Relaxed structures: V5Cr

The amount of Mn in V5Cr was varied, by putting it in place of one V atom (site 2 of 3) in cells of 24, 12 and 6 atoms. In each cell the atoms and the lattice relaxed.

V5Cr (Cmmm), relaxed in LDA (GPAW):
{"group": "Cmmm", "cell": {"a": 4.109, "b": 12.347, "c": 2.9}, "sites": [["Cr", "2c", 0, 0.5, 0.5], ["V", "2a", 0, 0, 0], ["V", "4i", 0, 0.3384, 0], ["V", "4j", 0, 0.1674, 0.5]]}

V5Cr (Cmmm), relaxed in SCAN (VASP):
{"group": "Cmmm", "cell": {"a": 4.011, "b": 12.963, "c": 2.952}, "sites": [["Cr", "2c", 0, 0.5, 0.5], ["V", "2a", 0, 0, 0], ["V", "4i", 0, 0.3407, 0], ["V", "4j", 0, 0.1692, 0.5]]}

V5Cr (Cmmm), relaxed in HSE06 (our DFT code):
{"group": "Cmmm", "cell": {"a": 3.909, "b": 13.126, "c": 2.972}, "sites": [["Cr", "2c", 0, 0.5, 0.5], ["V", "2a", 0, 0, 0], ["V", "4i", 0, 0.3425, 0], ["V", "4j", 0, 0.1715, 0.5]]}

V5Cr (Cmmm), relaxed in HSE12s (our DFT code):
{"group": "Cmmm", "cell": {"a": 3.874, "b": 13.194, "c": 2.968}, "sites": [["Cr", "2c", 0, 0.5, 0.5], ["V", "2a", 0, 0, 0], ["V", "4i", 0, 0.3428, 0], ["V", "4j", 0, 0.1714, 0.5]]}

Mn substituting for V (site 2 of 3) in V5Cr (Cmmm), 5% Mn, relaxed in r2SCAN (our DFT code):
24
Lattice="-4.0078 0 -5.8281 4.1601 0 -5.9352 -2.0039 -6.3695 -2.9141" pbc="T T T"
V 0.144 -4.324 -11.755
V -1.919 -4.209 -10.259
V 0.183 -2.147 -10.322
V -1.927 -6.364 -8.789
V -3.97 -4.313 -8.769
V 0.114 -4.309 -8.823
V -1.924 -2.043 -8.811
V 2.153 -2.043 -8.834
V 0.114 -0.002 -8.823
V 2.147 -4.209 -7.386
Cr 2.14 -0.006 -7.381
V -1.955 -4.201 -7.299
V -3.936 -2.145 -7.274
V 0.046 -2.147 -7.323
Cr -1.951 -0.028 -7.311
V 0.085 -4.324 -5.89
Mn -1.966 -2.098 -5.855
V 2.118 -2.04 -5.908
V -1.977 -4.201 -4.411
V 0.004 -2.145 -4.436
Cr -1.981 -0.028 -4.399
Cr 2.096 -0.006 -4.436
V -2.005 -6.364 -2.921
V 0.038 0 -2.941

Mn substituting for V (site 2 of 3) in V5Cr (Cmmm), 5% Mn, relaxed in PBEsol (our DFT code):
24
Lattice="-4.1066 0 -5.8353 4.104 0 -5.8334 -2.0533 -6.2416 -2.9176" pbc="T T T"
V -0.008 -4.224 -11.661
V -2.061 -4.142 -10.204
V 0.038 -2.092 -10.232
V -4.107 -4.216 -8.752
V -0.002 -4.209 -8.752
V -2.055 -2.017 -8.761
V -0.002 -0.004 -8.752
V -2.056 -6.239 -8.749
V 2.051 -2.017 -8.742
V -2.06 -4.127 -7.269
V 2.057 -4.142 -7.299
V -4.066 -2.09 -7.271
V -0.041 -2.092 -7.271
Cr -2.056 -0.023 -7.28
Cr 2.054 -0.005 -7.295
V 0.004 -4.224 -5.842
Mn -2.054 -2.056 -5.835
V 2.051 -2.015 -5.834
V -2.048 -4.127 -4.4
V -0.041 -2.09 -4.398
Cr -2.052 -0.023 -4.39
Cr 2.049 -0.005 -4.372
V -2.052 -6.239 -2.92
V -0.001 0 -2.917

Mn substituting for V (site 2 of 3) in V5Cr (Cmmm), 5% Mn, relaxed in HSE06 (our DFT code):
24
Lattice="-3.9243 0 -5.8845 3.9309 0 -5.8946 -1.9622 -6.5194 -2.9422" pbc="T T T"
V -1.957 -6.514 -11.777
V -0.003 -4.451 -11.765
V -1.968 -4.268 -10.295
V 0.06 -2.216 -10.338
V -1.945 -6.507 -8.824
V 1.955 -6.507 -8.845
V -3.923 -4.472 -8.829
V 0.005 -4.445 -8.834
V -1.956 -2.052 -8.826
V 1.978 -4.268 -7.374
Cr 1.966 -0.003 -7.371
V -1.968 -4.28 -7.334
V -3.876 -2.224 -7.329
V -0.05 -2.216 -7.331
Cr -1.961 -0.048 -7.344
V -1.961 -6.518 -5.887
V 0.013 -4.451 -5.904
Mn -1.961 -2.141 -5.887
V 1.967 -2.043 -5.892
V -1.953 -4.28 -4.44
V -0.045 -2.224 -4.445
Cr -1.96 -0.048 -4.43
Cr 1.968 -0.003 -4.413
V -1.965 -2.052 -2.948

Mn substituting for V (site 2 of 3) in V5Cr (Cmmm), 5% Mn, relaxed in HSE12s (our DFT code):
24
Lattice="-3.9047 0 -5.8666 3.8949 0 -5.8656 -1.9524 -6.5674 -2.9333" pbc="T T T"
V -1.96 -6.558 -11.732
V -0.023 -4.482 -11.71
Cr -0.011 -6.565 -10.276
V -1.97 -4.303 -10.254
V 0.044 -2.229 -10.293
V -1.931 -6.558 -8.791
V 1.917 -6.558 -8.807
V -3.907 -4.521 -8.8
V -0.007 -4.476 -8.799
V -1.956 -2.057 -8.79
Cr -0.004 -6.565 -7.322
V -1.965 -4.308 -7.305
V 1.955 -4.303 -7.344
V -3.859 -2.241 -7.304
V -0.059 -2.229 -7.306
Cr -1.956 -0.057 -7.31
V -1.955 -6.562 -5.866
V 0.009 -4.482 -5.889
Mn -1.955 -2.168 -5.866
V 1.945 -2.055 -5.866
V -1.945 -4.308 -4.427
V -0.051 -2.241 -4.429
Cr -1.953 -0.057 -4.422
V -1.954 -2.057 -2.943

Mn substituting for V (site 2 of 3) in V5Cr (Cmmm), 10% Mn, relaxed in r2SCAN (our DFT code):
12
Lattice="4.023 -0.0006 -2.9376 4.023 -0.0006 2.9376 2.0126 -6.3945 0" pbc="T T T"
V 6.037 -4.209 -1.495
V 4.021 -2.149 -1.471
Cr 2.011 -0.034 -1.46
V 6.043 -6.39 0
V 10.051 -6.393 0
V 4.031 -4.343 0
V 8.039 -4.315 0
Mn 2.016 -2.104 0
V 6.033 -2.047 0
V 6.037 -4.209 1.495
V 4.021 -2.149 1.471
Cr 2.011 -0.034 1.46

Mn substituting for V (site 2 of 3) in V5Cr (Cmmm), 10% Mn, relaxed in PBEsol (our DFT code):
12
Lattice="4.0362 0.0026 -2.9099 4.0362 0.0026 2.9099 2.014 -6.2921 0" pbc="T T T"
V 6.053 -4.151 -1.476
V 4.034 -2.103 -1.456
Cr 2.017 -0.026 -1.448
V 4.038 -4.255 0
V 8.064 -4.229 0
Mn 2.02 -2.072 0
V 6.05 -2.027 0
V 4.038 0.002 0
V 8.071 0.005 0
Cr 2.017 -0.026 1.448
V 6.053 -4.151 1.476
V 4.034 -2.103 1.456

Mn substituting for V (site 2 of 3) in V5Cr (Cmmm), 10% Mn, relaxed in HSE06 (our DFT code):
12
Lattice="3.9242 -0.0017 -2.9257 3.9242 -0.0017 2.9257 1.9648 -6.4957 0" pbc="T T T"
V 5.892 -4.25 -1.496
V 3.92 -2.201 -1.464
Cr 5.888 -0.045 -1.471
V 5.91 -6.485 0
V 9.787 -6.488 0
V 3.937 -4.45 0
V 7.841 -4.403 0
Mn 1.964 -2.143 0
V 5.888 -2.038 0
V 5.892 -4.25 1.496
V 3.92 -2.201 1.464
Cr 5.888 -0.045 1.471

Mn substituting for V (site 2 of 3) in V5Cr (Cmmm), 10% Mn, relaxed in HSE12s (our DFT code):
12
Lattice="3.8892 -0.0043 -2.9239 3.8892 -0.0043 2.9239 1.9514 -6.55 0" pbc="T T T"
V 5.844 -4.283 -1.503
V 3.886 -2.223 -1.46
Cr 1.945 -0.05 -1.45
V 5.877 -6.537 0
V 9.688 -6.544 0
V 3.915 -4.497 0
V 7.763 -4.439 0
Mn 1.948 -2.172 0
V 5.839 -2.05 0
Cr 1.945 -0.05 1.45
V 5.844 -4.283 1.503
V 3.886 -2.223 1.46

Mn substituting for V (site 2 of 3) in V5Cr (Cmmm), 20% Mn, relaxed in r2SCAN (our DFT code):
6
Lattice="0 0 -2.8961 -4.0335 0 0 -2.0167 6.3228 0" pbc="T T T"
V -4.033 2.17 -1.448
V -2.017 4.212 -1.448
Cr -4.033 6.264 -1.448
V -4.033 0.001 0
V -2.017 2.071 0
Mn -4.033 4.251 0

Mn substituting for V (site 2 of 3) in V5Cr (Cmmm), 20% Mn, relaxed in PBEsol (our DFT code):
6
Lattice="0 0 -2.8785 -4.0372 0 0 -2.0186 6.2257 0" pbc="T T T"
V -4.037 2.125 -1.439
V -2.019 4.152 -1.439
Cr -4.037 6.177 -1.439
V -2.019 2.048 0
Mn -4.037 4.181 0
V -2.019 6.22 0

Mn substituting for V (site 2 of 3) in V5Cr (Cmmm), 20% Mn, relaxed in LDA (GPAW):
6
Lattice="0 0 -2.8549 -4.0097 0 0 -2.0049 6.1547 0" pbc="T T T"
V -4.01 2.098 -1.427
V -2.005 4.106 -1.427
Cr -4.01 6.109 -1.427
V -2.005 2.027 0
Mn -4.01 4.133 0
V -2.005 6.146 0

Mn substituting for V (site 2 of 3) in V5Cr (Cmmm), 20% Mn, relaxed in SCAN (VASP):
6
Lattice="0 0 -2.888 -4.0132 0 0 -2.0066 6.3149 0" pbc="T T T"
V -4.013 2.169 -1.444
V -2.007 4.206 -1.444
Cr -4.013 6.255 -1.444
V -2.007 2.076 0
Mn -4.013 4.241 0
V -2.007 6.312 0

Mn substituting for V (site 2 of 3) in V5Cr (Cmmm), 20% Mn, relaxed in HSE06 (our DFT code):
6
Lattice="0 0 -2.8801 -3.9328 0 0 -1.9664 6.4323 0" pbc="T T T"
V -3.933 2.223 -1.44
V -1.966 4.278 -1.44
Cr -3.933 6.359 -1.44
V -3.933 0.012 0
V -1.966 2.098 0
Mn -3.933 4.328 0

Mn substituting for V (site 2 of 3) in V5Cr (Cmmm), 20% Mn, relaxed in HSE12s (our DFT code):
6
Lattice="0 0 -2.8754 -3.909 0 0 -1.9545 6.472 0" pbc="T T T"
V -3.909 2.248 -1.438
V -1.955 4.298 -1.438
Cr -3.909 6.39 -1.438
V -3.909 0.018 0
V -1.955 2.108 0
Mn -3.909 4.353 0
